Relaxed structures: BN

In BN, every N atom was replaced by P, As or Sb. Each began in the structure of BN, and the atoms and the lattice relaxed within its symmetry.

BSb (Fmm2), relaxed in rev-vdW-DF2 (Quantum ESPRESSO) (doubtful):
{"group": "Fmm2", "cell": {"a": 3.735, "b": 7.843, "c": 6.431}, "sites": [["B", "4a", 0, 0, 0.9999], ["Sb", "4a", 0, 0, 0.3334]]}

BSb (Fmm2), relaxed in LDA (GPAW):
{"group": "Fmm2", "cell": {"a": 3.679, "b": 7.475, "c": 6.325}, "sites": [["B", "4a", 0, 0, 0.9999], ["Sb", "4a", 0, 0, 0.3334]]}
